Na2MnNiF6 (R-3)

The starting structure is that of LiNiF3 (R-3), with the Ni on one of its sites replaced by Mn, and Li replaced by Na.

Method
VASP relaxed the atoms and the lattice in PBE+U, with PBE PAW potentials (F, Na_pv, Mn_pv, Ni_pv), a 520 eV cutoff, Gaussian smearing of 0.05 eV, U = 3.9 eV on Mn d, U = 6.2 eV on Ni d and 5×5×5 k-points along the computed cell's own vectors. r2SCAN was run once at that geometry, with no U, from the same starting spins. The spins are collinear and spin–orbit coupling is left out, so no moment has an orbital part. An atom's moment is the part within a sphere round it, so the atoms' moments needn't add up to the cell's. In a test, such moments on V to Ni lay typically 0.2 to 0.4 μB from measured ordered moments. In a test, a search of spin orders like the one below ended with antiparallel spins for three in four known antiferromagnets, and with parallel ones for seven in eight ferromagnets.

Computing times, on virtual CPUs of a shared Intel Xeon server
Method | k-points | Work | Runs | Total CPU time
PBE+U (VASP) | 5×5×5 | 1 cell of 10 atoms, relaxed | 7 | 2.2 h
r2SCAN (VASP) | 5×5×5 | 1 cell of 10 atoms, fixed geometry | 1 | 21 min
A total includes any relaxation, mostly from another method's geometry, and further runs for band edges, spin states, other properties or references, whose cells and meshes can differ.

The PBE+U formation energy is against the pure elements, each relaxed by the same method but with no U on Mn or Ni. It includes the fitted corrections of Wang et al. (2021) that the Materials Project uses: −0.462 eV for each F, −1.668 eV for each Mn and −2.541 eV for each Ni. In a test on known compounds, such values lay typically 0.05 eV per atom from measured enthalpies, and over 0.18 in one case of ten. It doesn't show whether the crystal is stable against other compounds.

Structure
The crystal is trigonal (R-3). Its 10-atom cell in POSCAR format:
Na2MnNiF6
1.0
2.8289 1.6333 4.6408
-2.8289 1.6333 4.6408
0 -3.2666 4.6408
F Na Mn Ni
6 2 1 1
Direct
0.3565 0.731 0.1569
0.731 0.1569 0.3565
0.1569 0.3565 0.731
0.8431 0.6435 0.269
0.269 0.8431 0.6435
0.6435 0.269 0.8431
0.7278 0.7278 0.7278
0.2722 0.2722 0.2722
0 0 0
0.5 0.5 0.5

Spin moments in μB, in the same order of atoms:
PBE+U: 0.00 0.00 0.00 0.00 0.00 0.00 0.00 0.00 4.66 −1.82
r2SCAN: 0.00 0.00 0.00 0.00 0.00 0.00 0.00 0.00 4.58 −1.73

Results
Net spin moment of the 10-atom cell: PBE+U gives 3.00 μB, r2SCAN gives 3.00 μB
Formation energy: PBE+U gives −2.795 eV/atom
Volume: PBE+U gives 12.87 Å³ per atom

In PBE+U the state given has antiparallel spins that don't cancel, and a gap at the computed k-points. Its spins started with sizes of 5 μB on Mn and 3 μB on Ni. The crystal was first relaxed from a start with parallel spins, and two other patterns of signs were then tried at that geometry. The lower lay 26 meV per atom of Mn or Ni below the first state, so it was relaxed in its turn and is the one given. The first had parallel spins, with a net moment of 7.00 μB for this cell. An order that wasn't tried may lie lower. The relaxation kept the symmetry of the atoms and their starting spins. Any distortions of under 0.02 Å were then averaged out.